Relaxed structures: Pt2Ni3B2

In Pt2Ni3B2, every Pt atom was replaced by Pd or Au. Each began in the structure of Pt2Ni3B2, and the atoms and the lattice relaxed within its symmetry.

Pd2Ni3B2 (C2/m), relaxed in PBEsol (VASP):
{"group": "C2/m", "cell": {"a": 8.238, "b": 2.935, "c": 6.41, "beta": 113.6}, "sites": [["B", "4i", 0.1523, 0.5, 0.2394], ["Ni", "2a", 0, 0, 0], ["Ni", "4i", 0.1218, 0, 0.4287], ["Pd", "4i", 0.1594, 0.5, 0.7956]]}

Au2Ni3B2 (C2/m), relaxed in PBEsol (VASP):
{"group": "C2/m", "cell": {"a": 8.506, "b": 3.035, "c": 6.502, "beta": 115.52}, "sites": [["Au", "4i", 0.153, 0.5, 0.786], ["B", "4i", 0.1433, 0.5, 0.2439], ["Ni", "2a", 0, 0, 0], ["Ni", "4i", 0.1272, 0, 0.4297]]}
